ScInAl2N4 (Pm)

ScInAl2N4 was modelled from InAlN2 (Pmn21; itself made from AlN by substitution) by replacing 50% of the In by Sc in an ordered pattern.

We optimised the atoms and lattice with plane-wave PBEsol in VASP, keeping the symmetry. We then ran G0W0@PBEsol (VASP) on the result. For comparison we relaxed it with the machine-learned potential PET-OMAD-S.

Computing times, on virtual CPUs of a shared server
Method | k-points | One run
PBEsol (VASP) | 8×5×5 | not given
r2SCAN (GPAW) | 8×5×5 | 9.1 min on 6 CPUs
HSE03 (VASP) | 5×3×3 | not given
G0W0@PBEsol (VASP) | 4×2×2 | not given
PET-OMAD-S | n/a | under 1 s on 1 CPU
One run is the wall time to compute the 8-atom cell from scratch, at fixed geometry with those k-points, plus any analysis of its bands, orbitals and charges, which differs between methods.

The G0W0@PBEsol gap is rough, as its k-mesh is coarse.

{"space_group": "Pm (No. 6)", "abc_angstrom": [5.137, 3.292, 5.874], "angles": [90, 90.2, 90], "sites": [["N", "1b", 0.8945, 0.5, 0.3848], ["N", "1b", 0.3689, 0.5, 0.0581], ["N", "1a", 0.8682, 0, 0.9468], ["N", "1a", 0.4148, 0, 0.607], ["Al", "1b", 0.9985, 0.5, 0.0782], ["Al", "1a", 0.4946, 0, 0.9211], ["Sc", "1b", 0.4893, 0.5, 0.407], ["In", "1a", 0.9913, 0, 0.597]]}

Sc has 4 N at 2.06 to 2.14 Å; Al has 4 N at 1.88 to 1.94 Å; In has 4 N at 2.12 to 2.18 Å.

Band gap (eV): PBEsol gives 2.18, G0W0@PBEsol gives 3.26
Formation energy (eV/atom): PBEsol gives −1.145, PET-OMAD-S gives −1.136
Volume per atom (Å³): PBEsol gives 12.42, PET-OMAD-S gives 12.42
Mean static permittivity: PBEsol gives 11.5
Bulk modulus (GPa): PET-OMAD-S gives 161
Mean electronic permittivity: PBEsol gives 5.91

In PBEsol the gap is nearly direct; the valence edge is mainly N p; the conduction edge is mainly N s and In s.

At 0 K, PBEsol finds no imaginary vibration at the zone centre.